Relaxed structures: TiMoTaO6

A uniaxial stress strained TiMoTaO6 along [11-20]. Positive strain is tensile. The atoms and the rest of the lattice relaxed, so that the only stress is the imposed one.

TiMoTaO6 (P-31c), spin-polarized, relaxed in PBEsol (VASP):
{"group": "P-31c", "cell": {"a": 5.095, "c": 8.801}, "sites": [["Mo", "2b", 0, 0, 0], ["O", "12i", 0.0018, 0.3401, 0.13], ["Ta", "2d", "1/3", "2/3", 0.75], ["Ti", "2c", "1/3", "2/3", 0.25]]}

TiMoTaO6 (P-31c), -3% uniaxial strain along [11-20], spin-polarized, relaxed in r2SCAN (VASP):
{"group": "C2/c", "cell": {"a": 4.976, "b": 8.971, "c": 9.019, "beta": 90.55}, "sites": [["Mo", "4a", 0, 0, 0], ["O", "8f", 0.1546, 0.499, 0.1333], ["O", "8f", 0.1649, 0.1748, 0.1314], ["O", "8f", 0.1701, 0.1729, 0.6318], ["Ta", "4e", 0, 0.3345, 0.75], ["Ti", "4e", 0, 0.3359, 0.25]]}

TiMoTaO6 (P-31c), -3% uniaxial strain along [11-20], spin-polarized, relaxed in PBEsol (VASP):
{"group": "C2/c", "cell": {"a": 4.942, "b": 8.882, "c": 8.939, "beta": 90.34}, "sites": [["Mo", "4a", 0, 0, 0], ["O", "8f", 0.1616, 0.4994, 0.1309], ["O", "8f", 0.1621, 0.1702, 0.1293], ["O", "8f", 0.1658, 0.1691, 0.6295], ["Ta", "4e", 0, 0.3338, 0.75], ["Ti", "4e", 0, 0.3355, 0.25]]}

TiMoTaO6 (P-31c), -1.5% uniaxial strain along [11-20], spin-polarized, relaxed in r2SCAN (VASP):
{"group": "C2/c", "cell": {"a": 5.053, "b": 8.927, "c": 8.96, "beta": 90.27}, "sites": [["Mo", "4a", 0, 0, 0], ["O", "8f", 0.1546, 0.4988, 0.1327], ["O", "8f", 0.168, 0.1741, 0.1317], ["O", "8f", 0.1726, 0.1725, 0.6319], ["Ta", "4e", 0, 0.3339, 0.75], ["Ti", "4e", 0, 0.3346, 0.25]]}

TiMoTaO6 (P-31c), -1.5% uniaxial strain along [11-20], spin-polarized, relaxed in PBEsol (VASP):
{"group": "C2/c", "cell": {"a": 5.019, "b": 8.858, "c": 8.867, "beta": 90.19}, "sites": [["Mo", "4a", 0, 0, 0], ["O", "8f", 0.161, 0.4992, 0.1305], ["O", "8f", 0.1653, 0.1704, 0.1296], ["O", "8f", 0.1686, 0.1693, 0.6297], ["Ta", "4e", 0, 0.3337, 0.75], ["Ti", "4e", 0, 0.3345, 0.25]]}

TiMoTaO6 (P-31c), +1.5% uniaxial strain along [11-20], spin-polarized, relaxed in r2SCAN (VASP):
{"group": "C2/c", "cell": {"a": 5.207, "b": 8.844, "c": 8.847, "beta": 90.25}, "sites": [["Mo", "4a", 0, 0, 0], ["O", "8f", 0.1543, 0.4985, 0.8685], ["O", "8f", 0.1733, 0.1727, 0.8676], ["O", "8f", 0.1766, 0.1717, 0.3678], ["Ta", "4e", 0, 0.3328, 0.25], ["Ti", "4e", 0, 0.3321, 0.75]]}

TiMoTaO6 (P-31c), +1.5% uniaxial strain along [11-20], spin-polarized, relaxed in PBEsol (VASP):
{"group": "C2/c", "cell": {"a": 5.172, "b": 8.791, "c": 8.739, "beta": 90.17}, "sites": [["Mo", "4a", 0, 0, 0], ["O", "8f", 0.1608, 0.499, 0.8705], ["O", "8f", 0.1707, 0.1697, 0.8698], ["O", "8f", 0.1729, 0.1689, 0.3698], ["Ta", "4e", 0, 0.333, 0.25], ["Ti", "4e", 0, 0.3321, 0.75]]}

TiMoTaO6 (P-31c), +3% uniaxial strain along [11-20], spin-polarized, relaxed in r2SCAN (VASP):
{"group": "C2/c", "cell": {"a": 5.284, "b": 8.804, "c": 8.794, "beta": 90.47}, "sites": [["Mo", "4a", 0, 0, 0], ["O", "8f", 0.1539, 0.4983, 0.8691], ["O", "8f", 0.1756, 0.172, 0.8671], ["O", "8f", 0.1781, 0.1714, 0.3677], ["Ta", "4e", 0, 0.3323, 0.25], ["Ti", "4e", 0, 0.3309, 0.75]]}

TiMoTaO6 (P-31c), +3% uniaxial strain along [11-20], spin-polarized, relaxed in PBEsol (VASP):
{"group": "C2/c", "cell": {"a": 5.248, "b": 8.756, "c": 8.681, "beta": 90.34}, "sites": [["Mo", "4a", 0, 0, 0], ["O", "8f", 0.1607, 0.4989, 0.8709], ["O", "8f", 0.1731, 0.1693, 0.8694], ["O", "8f", 0.1746, 0.1686, 0.3696], ["Ta", "4e", 0, 0.3327, 0.25], ["Ti", "4e", 0, 0.3309, 0.75]]}

TiMoTaO6 (P-31c), +3% uniaxial strain along [11-20], other dimensions held, spin-polarized, relaxed in r2SCAN (VASP):
{"group": "C2/c", "cell": {"a": 5.284, "b": 8.885, "c": 8.902, "beta": 90.0}, "sites": [["Mo", "4a", 0, 0, 0], ["O", "8f", 0.1535, 0.4987, 0.6325], ["O", "8f", 0.1739, 0.1727, 0.6336], ["O", "8f", 0.1761, 0.172, 0.1334], ["Ta", "4e", 0, 0.3328, 0.25], ["Ti", "4e", 0, 0.3315, 0.75]]}

TiMoTaO6 (P-31c), +3% uniaxial strain along [11-20], other dimensions held, spin-polarized, relaxed in PBEsol (VASP):
{"group": "C2/c", "cell": {"a": 5.248, "b": 8.825, "c": 8.801, "beta": 90.0}, "sites": [["Mo", "4a", 0, 0, 0], ["O", "8f", 0.1603, 0.4993, 0.6305], ["O", "8f", 0.1716, 0.1698, 0.6315], ["O", "8f", 0.1727, 0.1691, 0.1315], ["Ta", "4e", 0, 0.3332, 0.25], ["Ti", "4e", 0, 0.3313, 0.75]]}
